PbAu2GeO4 (I222)

This crystal was built from SrAg2GeO4 (I222) by replacing Sr by Pb, then replacing Ag by Au.

Structure relaxed by r2SCAN in the program VASP. Relaxed separately: the hybrid HSE06 (VASP) and PBEsol (VASP).

Computing times, on virtual CPUs of a shared Intel Xeon server
Method | k-points | One run
r2SCAN (VASP) | 6×6×6 | not given
r2SCAN (GPAW) | 6×6×6 | 4.2 min on 8 CPUs
PBEsol (VASP) | 6×6×6 | not given
mBJ (VASP) | 6×6×6 | not given
TASK (GPAW) | 6×6×6 | 2.2 min on 6 CPUs
HSE06 (VASP) | 3×3×3 | not given
SCAN0 (VASP) | 3×3×3 | not given
One run is the wall time to compute the 8-atom cell from scratch, at fixed geometry with those k-points, plus any analysis of its bands, orbitals and charges, which differs between methods. Semilocal runs correct the energies, forces and stresses of HSE06 (VASP) and SCAN0 (VASP) for a coarse k-mesh, and a single run's time leaves them out.

The cell's proportions changed by 27% as it relaxed. A machine-learned potential finds that this structure, once disturbed, distorts and gains at least 18 meV per atom. Spin-orbit coupling is left out of the properties listed below, though the crystal holds Pb. The HSE06 k-mesh is coarse, which can put its gap about 0.05 eV off.

data_PbAu2GeO4
_symmetry_space_group_name_H-M 'I222'
_symmetry_Int_Tables_number 23
_cell_length_a 5.667
_cell_length_b 6.645
_cell_length_c 7.008
_cell_angle_alpha 90
_cell_angle_beta 90
_cell_angle_gamma 90
loop_
_atom_site_label
_atom_site_fract_x
_atom_site_fract_y
_atom_site_fract_z
O1 0.3234 0.3263 0.1335
Ge1 0 0 0.5
Pb1 0.5 0 0
Au1 0 0.2933 0

Property | Method and value
Band gap (eV) | r2SCAN gives 1.23, HSE06 gives 2.11, PBEsol gives 0.95
Formation energy (eV/atom) | r2SCAN gives −0.845, HSE06 gives −0.741, PBEsol gives −0.766
Volume per atom (Å³) | r2SCAN gives 16.49, HSE06 gives 17.34, PBEsol gives 16.09
Harmonic-mean electron mass (m_e) | r2SCAN gives 1.335
Harmonic-mean hole mass (m_e) | r2SCAN gives 0.64, PBEsol gives 0.58

In r2SCAN the gap is indirect; the valence edge is mainly Au d and O p. SCAN0 typically makes a semiconductor's gap 0.7 eV too wide. The hybrid SCAN0 in the program VASP disagrees on the band gap, giving 2.67 eV.

At 0 K, the machine-learned potential MACE-MPA-0 finds a vibration that is very soft or unstable.